Computed properties of Zr4S5TeSe2 (Cm)

This crystal was modelled from Sn4S5Se3 (Cm; itself made from SnS2 by substitution) by replacing 33.3% of the Se by Te in an ordered pattern, then replacing Sn by Zr.

How was it computed?
The geometry is from PBEsol (GPAW, 550 eV cutoff) under symmetry constraints. Values from the machine-learned potential PET-MAD-S 1.6 follow a separate relaxation.

Computing times, on virtual CPUs of a shared server
Method | k-points | One run
PBEsol (GPAW) | 5×5×5 | 4.3 min on 6 CPUs
PET-MAD-S 1.6 | n/a | under 1 s on 1 CPU
One run is the wall time to compute the 12-atom cell from scratch, at fixed geometry with those k-points, plus any analysis of its bands, orbitals and charges, which differs between methods.

The formation energy's elemental references include the S8 molecule.

Where are the atoms?
The crystal is monoclinic (Cm). Its primitive cell in POSCAR format:
Zr4S5TeSe2
1.0
-3.5729 3.7629 5.198
-3.5729 -3.7629 5.198
7.321 0 0.039
S Te Se Zr
5 1 2 4
Direct
0.1461 0.6167 0.3836
0.6201 0.6201 0.8601
0.6167 0.1461 0.3836
0.6049 0.1328 0.8719
0.1328 0.6049 0.8719
0.6478 0.6478 0.3588
0.1158 0.1158 0.8836
0.1194 0.1194 0.3657
0.3761 0.3761 0.6294
0.8756 0.3735 0.6336
0.3712 0.3712 0.1243
0.3735 0.8756 0.6336

What does the calculation predict?
Formation energy (eV/atom): PBEsol gives −1.437, PET-MAD-S 1.6 gives −1.662
Volume per atom (Å³): PBEsol gives 23.95, PET-MAD-S 1.6 gives 25.50
Bulk modulus (GPa): PET-MAD-S 1.6 gives 41

It has no band gap in PBEsol.

What is known of its stability?
At 0 K, PET-MAD-S 1.6 finds no imaginary vibration at the zone centre.